Magnetic moments of Co3AlB2 (P6422)

The starting structure is that of MgNi3B2 (P6422), with Ni replaced by Co, and Mg replaced by Al.

VASP relaxed the atoms and the lattice in PBE, with PBE PAW potentials (B, Al, Co), a 520 eV cutoff, Gaussian smearing of 0.1 eV and 7×7×3 k-points along the computed cell's own vectors. The spins are collinear and spin–orbit coupling is left out, so no moment has an orbital part. An atom's moment is the part within a sphere round it, so the atoms' moments needn't add up to the cell's. In a test, a search of spin orders like the one below ended with antiparallel spins for three in four known antiferromagnets, and with parallel ones for seven in eight ferromagnets.

Computing times, on virtual CPUs of a shared Intel Xeon server
Method | k-points | Work | Runs | Total CPU time
PBE (VASP) | 7×7×3 | 1 cell of 18 atoms, relaxed | 4 | 69 min
A total includes any relaxation, mostly from another method's geometry, and further runs for band edges, spin states, other properties or references, whose cells and meshes can differ.

A machine-learned potential finds that the relaxed structure, once disturbed, distorts and gains about 9 meV per atom or more. The PBE formation energy is against the pure elements, each relaxed by the same method, and has no fitted corrections. In a test on known compounds, such values lay typically 0.05 eV per atom from measured enthalpies, and over 0.18 in one case of ten. It doesn't show whether the crystal is stable against other compounds.

The crystal is hexagonal (P6422). Its 18-atom cell in extended XYZ format, in Å:
18
Lattice="4.7702 0 0 -2.3851 4.1311 0 0 0 8.7041" pbc="T T T"
B 2.385 0.913 0
B 2.787 1.609 2.901
B -0.402 2.522 2.901
B 1.983 1.609 5.803
B 0.402 2.522 5.803
B 0 3.218 0
Al 0 0 5.803
Al 0 0 0
Al 0 0 2.901
Co 2.385 0 6.896
Co 1.193 2.066 7.611
Co 1.193 2.066 3.994
Co -1.193 2.066 7.253
Co -1.193 2.066 1.093
Co 1.193 2.066 1.451
Co 2.385 0 1.809
Co -1.193 2.066 4.71
Co 2.385 0 4.352

Spin moments in μB, in the same order of atoms:
PBE: −0.01 −0.01 −0.01 −0.01 −0.01 −0.01 0.00 0.00 0.00 0.19 0.19 0.19 0.33 0.19 0.33 0.19 0.19 0.33

Net spin moment of the 18-atom cell: PBE gives 2.03 μB
Formation energy: PBE gives −0.317 eV/atom
Volume: PBE gives 9.53 Å³ per atom

In PBE the state given has parallel spins, and no gap or one of under 0.1 eV. Its spins started with sizes of 2.5 μB on Co. The crystal was first relaxed from a start with parallel spins, and two other patterns of signs were then tried at that geometry. The first state is the one given. The nearest other had no atom with a moment of 0.1 μB or more, with a net moment of 0.02 μB for this cell, and lay 3 meV per atom of Co above it. So small a difference leaves the true order open. The relaxation kept the symmetry of the atoms and their starting spins. Any distortions of under 0.02 Å were then averaged out.